Relaxed structures: Cd5SSe4

In Cd5SSe4, every Cd atom was replaced by Zn or Hg. Each began in the structure of Cd5SSe4, and the atoms and the lattice relaxed within its symmetry.

Cd5SSe4 (I-4m2), relaxed in r2SCAN (our DFT code):
{"group": "I-4m2", "cell": {"a": 4.307, "c": 30.324}, "sites": [["Cd", "2b", 0, 0, 0.5], ["Cd", "4e", 0, 0, 0.1021], ["Cd", "4e", 0, 0, 0.296], ["S", "2d", 0, 0.5, 0.75], ["Se", "4f", 0, 0.5, 0.1531], ["Se", "4f", 0, 0.5, 0.5511]]}

Cd5SSe4 (I-4m2), relaxed in SOGGA (VASP):
{"group": "I-4m2", "cell": {"a": 4.263, "c": 29.968}, "sites": [["Cd", "2b", 0, 0, 0.5], ["Cd", "4e", 0, 0, 0.1022], ["Cd", "4e", 0, 0, 0.2959], ["S", "2d", 0, 0.5, 0.75], ["Se", "4f", 0, 0.5, 0.1531], ["Se", "4f", 0, 0.5, 0.5511]]}

Cd5SSe4 (I-4m2), relaxed in r2SCAN+D3(BJ)-ATM (our DFT code):
{"group": "I-4m2", "cell": {"a": 4.29, "c": 30.194}, "sites": [["Cd", "2b", 0, 0, 0.5], ["Cd", "4e", 0, 0, 0.1021], ["Cd", "4e", 0, 0, 0.296], ["S", "2d", 0, 0.5, 0.75], ["Se", "4f", 0, 0.5, 0.1531], ["Se", "4f", 0, 0.5, 0.5511]]}

Cd5SSe4 (I-4m2), relaxed in LDA (CP2K):
{"group": "I-4m2", "cell": {"a": 4.245, "c": 29.84}, "sites": [["Cd", "2b", 0, 0, 0.5], ["Cd", "4e", 0, 0, 0.102], ["Cd", "4e", 0, 0, 0.2963], ["S", "2d", 0, 0.5, 0.75], ["Se", "4f", 0, 0.5, 0.1529], ["Se", "4f", 0, 0.5, 0.551]]}

Zn5SSe4 (I-4m2), relaxed in r2SCAN (our DFT code):
{"group": "I-4m2", "cell": {"a": 3.969, "c": 28.019}, "sites": [["S", "2d", 0, 0.5, 0.75], ["Se", "4f", 0, 0.5, 0.1532], ["Se", "4f", 0, 0.5, 0.5511], ["Zn", "2b", 0, 0, 0.5], ["Zn", "4e", 0, 0, 0.1022], ["Zn", "4e", 0, 0, 0.2958]]}

Zn5SSe4 (I-4m2), relaxed in SOGGA (VASP):
{"group": "I-4m2", "cell": {"a": 3.936, "c": 27.767}, "sites": [["S", "2d", 0, 0.5, 0.75], ["Se", "4f", 0, 0.5, 0.1533], ["Se", "4f", 0, 0.5, 0.5511], ["Zn", "2b", 0, 0, 0.5], ["Zn", "4e", 0, 0, 0.1022], ["Zn", "4e", 0, 0, 0.2956]]}

Zn5SSe4 (I-4m2), relaxed in r2SCAN+D3(BJ)-ATM (our DFT code):
{"group": "I-4m2", "cell": {"a": 3.955, "c": 27.914}, "sites": [["S", "2d", 0, 0.5, 0.75], ["Se", "4f", 0, 0.5, 0.1532], ["Se", "4f", 0, 0.5, 0.5511], ["Zn", "2b", 0, 0, 0.5], ["Zn", "4e", 0, 0, 0.1022], ["Zn", "4e", 0, 0, 0.2958]]}

Zn5SSe4 (I-4m2), relaxed in LDA (CP2K):
{"group": "I-4m2", "cell": {"a": 3.915, "c": 27.624}, "sites": [["S", "2d", 0, 0.5, 0.75], ["Se", "4f", 0, 0.5, 0.1532], ["Se", "4f", 0, 0.5, 0.5511], ["Zn", "2b", 0, 0, 0.5], ["Zn", "4e", 0, 0, 0.1022], ["Zn", "4e", 0, 0, 0.2957]]}

Hg5SSe4 (I-4m2), relaxed in r2SCAN (our DFT code) (doubtful: two programs disagree under PBEsol):
{"group": "I-4m2", "cell": {"a": 4.349, "c": 30.488}, "sites": [["Hg", "2b", 0, 0, 0.5], ["Hg", "4e", 0, 0, 0.1021], ["Hg", "4e", 0, 0, 0.296], ["S", "2d", 0, 0.5, 0.75], ["Se", "4f", 0, 0.5, 0.1531], ["Se", "4f", 0, 0.5, 0.5511]]}

Hg5SSe4 (I-4m2), relaxed in SOGGA (VASP):
{"group": "I-4m2", "cell": {"a": 4.306, "c": 30.129}, "sites": [["Hg", "2b", 0, 0, 0.5], ["Hg", "4e", 0, 0, 0.1021], ["Hg", "4e", 0, 0, 0.2959], ["S", "2d", 0, 0.5, 0.75], ["Se", "4f", 0, 0.5, 0.1531], ["Se", "4f", 0, 0.5, 0.5511]]}

Hg5SSe4 (I-4m2), relaxed in LDA (CP2K):
{"group": "I-4m2", "cell": {"a": 4.282, "c": 29.951}, "sites": [["Hg", "2b", 0, 0, 0.5], ["Hg", "4e", 0, 0, 0.1021], ["Hg", "4e", 0, 0, 0.2959], ["S", "2d", 0, 0.5, 0.75], ["Se", "4f", 0, 0.5, 0.1531], ["Se", "4f", 0, 0.5, 0.5511]]}

Hg5SSe4 (I-4m2), held on the lattice of Cd5SSe4, relaxed in r2SCAN (our DFT code):
{"group": "I-4m2", "cell": {"a": 4.307, "c": 30.324}, "sites": [["Hg", "2b", 0, 0, 0.5], ["Hg", "4e", 0, 0, 0.1021], ["Hg", "4e", 0, 0, 0.2959], ["S", "2d", 0, 0.5, 0.75], ["Se", "4f", 0, 0.5, 0.1531], ["Se", "4f", 0, 0.5, 0.5511]]}

Hg5SSe4 (I-4m2), held on the lattice of Cd5SSe4, relaxed in PBEsol (our DFT code):
{"group": "I-4m2", "cell": {"a": 4.272, "c": 30.042}, "sites": [["Hg", "2b", 0, 0, 0.5], ["Hg", "4e", 0, 0, 0.1021], ["Hg", "4e", 0, 0, 0.2958], ["S", "2d", 0, 0.5, 0.75], ["Se", "4f", 0, 0.5, 0.1531], ["Se", "4f", 0, 0.5, 0.5511]]}

Hg5SSe4 (I-4m2), held on the lattice of Cd5SSe4, relaxed in SOGGA (VASP):
{"group": "I-4m2", "cell": {"a": 4.263, "c": 29.971}, "sites": [["Hg", "2b", 0, 0, 0.5], ["Hg", "4e", 0, 0, 0.1021], ["Hg", "4e", 0, 0, 0.2958], ["S", "2d", 0, 0.5, 0.75], ["Se", "4f", 0, 0.5, 0.1531], ["Se", "4f", 0, 0.5, 0.5511]]}

Hg5SSe4 (I-4m2), held on the lattice of Cd5SSe4, relaxed in LDA (CP2K):
{"group": "I-4m2", "cell": {"a": 4.245, "c": 29.84}, "sites": [["Hg", "2b", 0, 0, 0.5], ["Hg", "4e", 0, 0, 0.1022], ["Hg", "4e", 0, 0, 0.2959], ["S", "2d", 0, 0.5, 0.75], ["Se", "4f", 0, 0.5, 0.1531], ["Se", "4f", 0, 0.5, 0.5511]]}
